Cubic TaRuCu4 from first principles

TaRuCu4 was derived from TaRhCu4 (F-43m) by replacing Rh by Ru.

The geometry is from r2SCAN (our DFT code, 500 eV cutoff) under symmetry constraints. Values from the hybrid HSE06 (our DFT code), PBEsol (our DFT code) and the machine-learned potential SevenNet-l3i5 follow a separate relaxation.

Computing times, on virtual CPUs of a shared AMD EPYC server
Method | k-points | One run
r2SCAN (our DFT code) | 10×10×10 | 45 s on 1 CPU
PBEsol (our DFT code) | 10×10×10 | 28 s on 1 CPU
SCAN+rVV10 (VASP) | 10×10×10 | not given
r2SCAN (our DFT code, second run) | 10×10×10 | 32 s on 1 CPU
HSE06 (our DFT code) | 8×8×8 | 41 s on 6 CPUs
SevenNet-l3i5 | n/a | under 1 s on 1 CPU
One run is the wall time to compute the 6-atom cell from scratch, at fixed geometry with those k-points, plus any analysis of its bands, orbitals and charges, which differs between methods.

HSE06 tends to make a metal's bands too wide and its moments too large, so a GGA is often nearer to measurement. The density of states is a broadened average over interpolated bands, and can be 20% or more from the value at the Fermi level itself.

The crystal is cubic (F-43m). Its primitive cell in fractional coordinates:
a, b, c = 4.739, 4.739, 4.739 Å; α, β, γ = 60°, 60°, 60°
Cu 0.3753 0.8742 0.3753
Cu 0.3753 0.3753 0.8742
Cu 0.3753 0.3753 0.3753
Cu 0.8742 0.3753 0.3753
Ru 0.75 0.75 0.75
Ta 0 0 0

Property | Method and value
Formation energy (eV/atom) | r2SCAN gives −0.035, HSE06 gives 0.027, PBEsol gives −0.024, SevenNet-l3i5 gives −0.007
Volume per atom (Å³) | r2SCAN gives 12.54, HSE06 gives 12.68, PBEsol gives 12.39, SevenNet-l3i5 gives 12.68
Bulk modulus (GPa) | r2SCAN gives 222, PBEsol gives 226, SevenNet-l3i5 gives 254
Density of states at E_F (states/eV per atom) | r2SCAN gives 0.60, HSE06 gives 0.46, PBEsol gives 0.63
Shear modulus (GPa) | r2SCAN gives 82, PBEsol gives 87, SevenNet-l3i5 gives 43
Debye temperature from elasticity (K) | r2SCAN gives 378, PBEsol gives 389, SevenNet-l3i5 gives 278
Highest phonon at Γ (cm⁻¹) | HSE06 gives 389, PBEsol gives 405, SevenNet-l3i5 gives 398

It has no band gap in r2SCAN. It has none in HSE06 either.

At 0 K, PBEsol finds no imaginary vibration at the zone centre.